Relaxed structures: ZrSnSe4

One point defect at a time was put into a sheet of ZrSnSe4: Se vacancy (next to 2 Sn and 1 Zr); Sn vacancy; Se-on-Sn antisite. The perfect cell has 36 atoms. Its lattice was held, and the atoms relaxed.

A neutral Se vacancy (next to 2 Sn and 1 Zr) in a sheet of ZrSnSe4, 36-atom cell, relaxed in PBE:
35
Lattice="11.3486 6.7806 0 -11.3486 6.7806 0 0 0 16.11" pbc="T T F"
Se -3.715 4.479 6.441
Se 3.715 4.479 6.441
Se -7.571 4.593 6.404
Se 7.571 4.593 6.404
Se -5.692 7.893 6.392
Se -1.795 7.876 6.427
Se 1.795 7.876 6.427
Se 5.692 7.893 6.392
Se -1.827 1.129 6.546
Se 1.827 1.129 6.546
Se 0 11.416 6.505
Zr -3.783 6.762 7.855
Zr 3.783 6.762 7.855
Zr -7.546 6.778 8.003
Zr 7.546 6.778 8.003
Sn -1.927 10.213 8.009
Sn 1.927 10.213 8.009
Sn -5.713 3.419 8.054
Sn 5.713 3.419 8.054
Sn -2.06 3.226 8.26
Sn 2.06 3.226 8.26
Zr 0 7.135 8.275
Zr 0 13.509 8.275
Se -1.832 5.65 9.492
Se 1.832 5.65 9.492
Se -5.614 5.713 9.581
Se 5.614 5.713 9.581
Se -3.739 8.939 9.569
Se 3.739 8.939 9.569
Se 0 2.219 9.748
Se -9.371 5.68 9.695
Se 9.371 5.68 9.695
Se -7.431 8.926 9.735
Se 7.431 8.926 9.735
Se 0 9.157 9.786

A neutral Sn vacancy in a sheet of ZrSnSe4, 36-atom cell, relaxed in PBE:
35
Lattice="11.3486 6.7806 0 -11.3486 6.7806 0 0 0 16.11" pbc="T T F"
Se -0.09 4.559 6.051
Se -2.048 7.927 6.238
Se 1.91 8.017 6.311
Se -3.771 4.416 6.406
Se -7.95 4.928 6.421
Se -9.273 6.924 6.393
Se 7.127 4.569 6.504
Se 9.545 7.721 6.493
Se 5.724 8.006 6.489
Se -5.865 7.883 6.642
Se -0.166 11.227 6.606
Se 3.438 4.462 7.046
Zr -0.099 6.623 7.516
Sn -2.26 10.182 7.739
Zr -3.88 6.711 7.831
Sn -1.608 3.376 7.917
Zr 3.753 6.861 7.882
Zr 7.606 6.784 8.06
Sn 1.876 10.173 8.098
Sn -5.351 3.342 8.287
Zr -0.015 13.497 8.296
Zr -7.515 6.983 8.511
Sn 5.44 3.603 8.555
Se 0.415 2.302 9.234
Se -1.83 5.74 9.383
Se -3.712 8.99 9.573
Se 3.926 9.126 9.565
Se -1.983 12.328 9.647
Se -3.48 2.223 9.688
Se -5.544 5.656 9.706
Se 1.607 6.599 9.686
Se 0.298 8.605 9.696
Se 5.598 5.972 9.784
Se 1.878 12.358 9.827
Se -7.411 8.92 10.179

A neutral Se-on-Sn antisite in a sheet of ZrSnSe4, 36-atom cell, relaxed in PBE:
36
Lattice="11.3486 6.7806 0 -11.3486 6.7806 0 0 0 16.11" pbc="T T F"
Se -1.94 7.87 6.397
Se 1.891 7.921 6.374
Se 5.723 7.87 6.397
Se -3.797 4.53 6.471
Se 0.075 4.48 6.45
Se 3.708 4.48 6.45
Se 7.58 4.53 6.471
Se -7.564 4.599 6.512
Se -5.719 7.84 6.508
Se 9.502 7.84 6.508
Se -0.002 11.379 6.512
Se 1.891 1.149 6.616
Zr -0.011 6.774 7.896
Zr 3.794 6.774 7.896
Sn -1.866 3.39 8.055
Se 1.891 3.39 8.055
Sn 5.648 3.39 8.055
Zr -3.783 6.781 8.055
Zr 7.566 6.781 8.055
Sn -1.888 10.171 8.055
Sn 1.891 10.171 8.055
Sn 5.67 10.171 8.055
Zr -0.011 0.007 8.214
Zr -7.554 6.788 8.214
Se 1.891 5.631 9.494
Se -1.846 5.721 9.602
Se 5.629 5.721 9.602
Se -3.768 9.031 9.639
Se -0.002 8.962 9.598
Se 3.785 8.962 9.598
Se 7.551 9.031 9.639
Se 0.075 2.301 9.66
Se 3.708 2.301 9.66
Se -5.626 5.691 9.713
Se 9.409 5.691 9.713
Se 1.891 12.421 9.736
